Relaxed structures: HfZrAl6

Films of HfZrAl6 with (100) faces were cut to different thicknesses. Each has the bulk's composition, and bare surfaces. The in-plane lattice was held at the bulk's, and all atoms relaxed.

The (100) surface of HfZrAl6 (I4mm), 4.0 Å film, relaxed in PBEsol (VASP):
16
Lattice="17.1159 0 0 0 3.9775 0 0 0 14.9887" pbc="T T F"
Al 8.595 0 6.061
Zr 6.532 1.989 6.254
Hf 10.625 1.989 6.384
Al 4.352 0 6.594
Al 12.764 0 6.704
Al 17.091 0 6.687
Al 1.837 1.989 6.685
Al 15.226 1.989 6.775
Al 6.668 0 8.214
Al 10.395 0 8.304
Al 4.206 1.989 8.285
Al 8.533 1.989 8.302
Al 12.91 1.989 8.395
Hf 2.067 0 8.605
Zr 15.09 0 8.735
Al 0.037 1.989 8.927

The (100) surface of HfZrAl6 (I4mm), 6.0 Å film, relaxed in PBEsol (VASP):
24
Lattice="17.1159 0 0 0 3.9775 0 0 0 16.9775" pbc="T T F"
Al 0.021 0 6.393
Al 8.573 0 6.439
Al 4.276 0 6.55
Al 12.809 0 6.541
Al 2.182 1.989 6.501
Zr 6.486 1.989 6.506
Hf 10.632 1.989 6.531
Al 14.931 1.989 6.485
Hf 2.003 0 8.489
Al 6.447 0 8.489
Al 10.659 0 8.489
Zr 15.116 0 8.489
Al 0.013 1.989 8.489
Al 4.25 1.989 8.489
Al 8.557 1.989 8.489
Al 12.854 1.989 8.489
Al 4.276 0 10.428
Al 12.809 0 10.436
Hf 10.632 1.989 10.447
Al 8.573 0 10.539
Al 2.182 1.989 10.476
Zr 6.486 1.989 10.472
Al 14.931 1.989 10.492
Al 0.021 0 10.585

The (100) surface of HfZrAl6 (I4mm), 8.0 Å film, relaxed in PBEsol (VASP):
32
Lattice="17.1159 0 0 0 3.9775 0 0 0 18.9662" pbc="T T F"
Al 0.024 0 6.415
Al 8.577 0 6.368
Al 12.855 0 6.536
Al 2.133 1.989 6.503
Zr 6.455 1.989 6.465
Hf 10.671 1.989 6.495
Al 14.958 1.989 6.481
Al 4.232 0 6.556
Al 6.443 0 8.43
Al 10.67 0 8.442
Al 8.563 1.989 8.386
Hf 1.992 0 8.538
Zr 15.127 0 8.527
Al 0.01 1.989 8.525
Al 4.252 1.989 8.481
Al 12.848 1.989 8.481
Al 8.568 0 10.442
Zr 6.569 1.989 10.439
Hf 10.55 1.989 10.428
Al 4.29 0 10.485
Al 12.81 0 10.485
Al 2.112 1.989 10.524
Al 15.001 1.989 10.536
Al 0.005 0 10.581
Al 4.297 1.989 12.43
Al 12.79 1.989 12.41
Hf 2.113 0 12.472
Al 6.4 0 12.485
Al 10.691 0 12.463
Zr 15.013 0 12.501
Al 0.019 1.989 12.598
Al 8.582 1.989 12.552

The (100) surface of HfZrAl6 (I4mm), 9.9 Å film, relaxed in PBEsol (VASP):
40
Lattice="17.1159 0 0 0 3.9775 0 0 0 20.9549" pbc="T T F"
Al 0.024 0 6.327
Al 8.577 0 6.381
Al 14.93 1.989 6.448
Al 12.84 0 6.543
Al 2.154 1.989 6.457
Zr 6.459 1.989 6.494
Hf 10.665 1.989 6.522
Al 4.241 0 6.559
Al 6.425 0 8.446
Al 0.014 1.989 8.433
Al 8.564 1.989 8.414
Hf 2.001 0 8.503
Al 10.689 0 8.464
Zr 15.122 0 8.488
Al 4.261 1.989 8.493
Al 12.839 1.989 8.492
Al 0.008 0 10.477
Al 4.296 0 10.477
Al 8.568 0 10.477
Al 12.808 0 10.477
Al 2.134 1.989 10.477
Zr 6.567 1.989 10.477
Hf 10.558 1.989 10.477
Al 14.978 1.989 10.477
Hf 2.001 0 12.452
Al 6.425 0 12.509
Al 10.689 0 12.491
Zr 15.122 0 12.467
Al 0.014 1.989 12.522
Al 4.261 1.989 12.462
Al 8.564 1.989 12.541
Al 12.839 1.989 12.463
Al 4.241 0 14.396
Al 12.84 0 14.412
Hf 10.665 1.989 14.433
Al 2.154 1.989 14.498
Zr 6.459 1.989 14.46
Al 14.93 1.989 14.507
Al 0.024 0 14.628
Al 8.577 0 14.574
